Relaxed structures: SiC

A uniaxial stress strained SiC along [1-100]. Positive strain is tensile. The atoms and the rest of the lattice relaxed, so that the only stress is the imposed one.

SiC (R3m), -0.75% uniaxial strain along [1-100], relaxed in PBEsol (VASP):
{"group": "Cm", "cell": {"a": 5.296, "b": 3.086, "c": 17.731, "beta": 95.74}, "sites": [["C", "2a", 0.0358, 0, 0.1071], ["C", "2a", 0.1099, 0.5, 0.8217], ["C", "2a", 0.227, 0, 0.6784], ["C", "2a", 0.2487, 0.5, 0.2498], ["C", "2a", 0.3228, 0, 0.9643], ["C", "2a", 0.3444, 0.5, 0.5357], ["C", "2a", 0.4617, 0, 0.393], ["Si", "2a", 0.0005, 0, 0], ["Si", "2a", 0.0732, 0.5, 0.7143], ["Si", "2a", 0.1905, 0, 0.5714], ["Si", "2a", 0.2135, 0.5, 0.1427], ["Si", "2a", 0.2876, 0, 0.8573], ["Si", "2a", 0.3079, 0.5, 0.4286], ["Si", "2a", 0.4265, 0, 0.2857]]}

SiC (R3m), +0.75% uniaxial strain along [1-100], relaxed in PBEsol (VASP):
{"group": "Cm", "cell": {"a": 5.376, "b": 3.076, "c": 17.71, "beta": 95.78}, "sites": [["C", "2a", 0.0357, 0, 0.1072], ["C", "2a", 0.1048, 0.5, 0.8218], ["C", "2a", 0.2254, 0, 0.6785], ["C", "2a", 0.2511, 0.5, 0.2499], ["C", "2a", 0.3202, 0, 0.9644], ["C", "2a", 0.3461, 0.5, 0.5358], ["C", "2a", 0.4668, 0, 0.3932], ["Si", "2a", 0.0697, 0.5, 0.7142], ["Si", "2a", 0.1904, 0, 0.5713], ["Si", "2a", 0.2149, 0.5, 0.1426], ["Si", "2a", 0.284, 0, 0.8572], ["Si", "2a", 0.3111, 0.5, 0.4285], ["Si", "2a", 0.4304, 0, 0.2856], ["Si", "2a", 0.4995, 0.5, 0.9999]]}

SiC (R3m), +1.5% uniaxial strain along [1-100], other dimensions held, relaxed in PBEsol (VASP):
{"group": "Cm", "cell": {"a": 5.416, "b": 3.081, "c": 17.724, "beta": 95.85}, "sites": [["C", "2a", 0.0356, 0, 0.1072], ["C", "2a", 0.1034, 0.5, 0.8218], ["C", "2a", 0.2249, 0, 0.6785], ["C", "2a", 0.2517, 0.5, 0.2499], ["C", "2a", 0.3195, 0, 0.9644], ["C", "2a", 0.3465, 0.5, 0.5358], ["C", "2a", 0.4682, 0, 0.3932], ["Si", "2a", 0.0688, 0.5, 0.7142], ["Si", "2a", 0.1903, 0, 0.5712], ["Si", "2a", 0.2153, 0.5, 0.1426], ["Si", "2a", 0.2831, 0, 0.8571], ["Si", "2a", 0.3119, 0.5, 0.4285], ["Si", "2a", 0.4315, 0, 0.2856], ["Si", "2a", 0.4992, 0.5, 0.9998]]}
